Crystal record: Hf2Ta2V3C7 (R-3m)

The starting structure is that of TaC (Fm-3m), with 3/7 of the Ta replaced by V and 2/7 of the Ta replaced by Hf in one ordered arrangement.

Our DFT code relaxed the cell in r2SCAN, with our DFT code's soft PAW datasets, plane waves to 500 eV, Gaussian smearing of 0.1 eV. A copy was also relaxed with PBEsol (our DFT code) and the machine-learned potential PET-OMat-S.

Computing times, on virtual CPUs of a shared AMD EPYC server
Method | k-points | One run
r2SCAN (our DFT code) | 11×11×11 | 73 s on 4 CPUs
PBEsol (our DFT code) | 11×11×11 | 70 s on 2 CPUs
r2SCAN+SOC (our DFT code) | 11×11×11 | 1.9 min on 6 CPUs
rMS-RPBEl (VASP) | 11×11×11 | not given
PET-OMat-S | n/a | under 1 s on 1 CPU
One run is the wall time to compute the 14-atom cell from scratch, at fixed geometry with those k-points, plus any analysis of its bands, orbitals and charges, which differs between methods.

The formation energy's elemental references include diamond-cubic C. The density of states is a broadened average over interpolated bands, and can be 20% or more from the value at the Fermi level itself. The k-mesh alone can make changes of about 3% in the density of states, so its trend here is hardly resolved.

{"space_group": "R-3m (No. 166, hexagonal axes)", "abc_angstrom": [3.117, 3.117, 52.73], "angles": [90, 90, 120], "sites": [["C", "6c", 0, 0, 0.3549], ["C", "6c", 0, 0, 0.0655], ["C", "6c", 0, 0, 0.2192], ["C", "3b", 0, 0, 0.5], ["V", "3a", 0, 0, 0], ["V", "6c", 0, 0, 0.2896], ["Hf", "6c", 0, 0, 0.1409], ["Ta", "6c", 0, 0, 0.4231]]}

Property | Method and value
Formation energy (eV/atom) | r2SCAN gives −0.730, PBEsol gives −0.653, PET-OMat-S gives −0.632
Bulk modulus (GPa) | PBEsol gives 301, PET-OMat-S gives 272
Density of states within 0.4 eV of E_F (states/eV per atom) | r2SCAN gives 0.41, PBEsol gives 0.41
Shear modulus (GPa) | PBEsol gives 207, PET-OMat-S gives 179

At 0 K, PBEsol finds no imaginary vibration at the zone centre.